Relaxed structures: PbZrO3

In PbZrO3, every Pb atom was replaced by Sr, Sn or Ba. Each began in the structure of PbZrO3, and the atoms and the lattice relaxed within its symmetry.

PbZrO3 (Pm-3m), unstable to distortion according to a learned potential, relaxed in PBE (ABINIT):
{"group": "Pm-3m", "cell": {"a": 4.19}, "sites": [["O", "3d", 0, 0, 0.5], ["Pb", "1b", 0.5, 0.5, 0.5], ["Zr", "1a", 0, 0, 0]]}

SrZrO3 (Pm-3m), unstable to distortion according to a learned potential, relaxed in r2SCAN (GPAW):
{"group": "Pm-3m", "cell": {"a": 4.141}, "sites": [["O", "3d", 0, 0, 0.5], ["Sr", "1b", 0.5, 0.5, 0.5], ["Zr", "1a", 0, 0, 0]]}

SnZrO3 (Pm-3m), unstable to distortion according to a learned potential, relaxed in PBE (ABINIT):
{"group": "Pm-3m", "cell": {"a": 4.176}, "sites": [["O", "3d", 0, 0, 0.5], ["Sn", "1b", 0.5, 0.5, 0.5], ["Zr", "1a", 0, 0, 0]]}

SnZrO3 (Pm-3m), unstable to distortion according to a learned potential, relaxed in r2SCAN (GPAW):
{"group": "Pm-3m", "cell": {"a": 4.14}, "sites": [["O", "3d", 0, 0, 0.5], ["Sn", "1b", 0.5, 0.5, 0.5], ["Zr", "1a", 0, 0, 0]]}

BaZrO3 (Pm-3m), held on the lattice of PbZrO3, relaxed in PBE (ABINIT):
{"group": "Pm-3m", "cell": {"a": 4.19}, "sites": [["Ba", "1b", 0.5, 0.5, 0.5], ["O", "3d", 0, 0, 0.5], ["Zr", "1a", 0, 0, 0]]}

BaZrO3 (Pm-3m), held on the lattice of PbZrO3, relaxed in r2SCAN (GPAW):
{"group": "Pm-3m", "cell": {"a": 4.152}, "sites": [["Ba", "1b", 0.5, 0.5, 0.5], ["O", "3d", 0, 0, 0.5], ["Zr", "1a", 0, 0, 0]]}
